Relaxed structures: Sr2MgWO6

A uniaxial stress strained Sr2MgWO6 along [001]. Positive strain is tensile. The atoms and the rest of the lattice relaxed, so that the only stress is the imposed one.

Sr2MgWO6 (I4/m), -0.8% uniaxial strain along [001], relaxed in PBEsol (VASP):
{"group": "I4/m", "cell": {"a": 5.569, "c": 7.906}, "sites": [["Mg", "2a", 0, 0, 0], ["O", "4e", 0, 0, 0.2571], ["O", "8h", 0.2026, 0.7201, 0.5], ["Sr", "4d", 0, 0.5, 0.25], ["W", "2b", 0, 0, 0.5]]}

Sr2MgWO6 (I4/m), +0.8% uniaxial strain along [001], relaxed in PBEsol (VASP):
{"group": "I4/m", "cell": {"a": 5.543, "c": 8.034}, "sites": [["Mg", "2a", 0, 0, 0], ["O", "4e", 0, 0, 0.2592], ["O", "8h", 0.2001, 0.7168, 0.5], ["Sr", "4d", 0, 0.5, 0.25], ["W", "2b", 0, 0, 0.5]]}

Sr2MgWO6 (I4/m), +1.6% uniaxial strain along [001], relaxed in PBEsol (VASP):
{"group": "I4/m", "cell": {"a": 5.53, "c": 8.098}, "sites": [["Mg", "2a", 0, 0, 0], ["O", "4e", 0, 0, 0.2603], ["O", "8h", 0.199, 0.7153, 0.5], ["Sr", "4d", 0, 0.5, 0.25], ["W", "2b", 0, 0, 0.5]]}

Sr2MgWO6 (I4/m), +1.6% uniaxial strain along [001], other dimensions held, relaxed in PBEsol (VASP):
{"group": "I4/m", "cell": {"a": 5.556, "c": 8.098}, "sites": [["Mg", "2a", 0, 0, 0], ["O", "4e", 0, 0, 0.2603], ["O", "8h", 0.1994, 0.7167, 0.5], ["Sr", "4d", 0, 0.5, 0.25], ["W", "2b", 0, 0, 0.5]]}
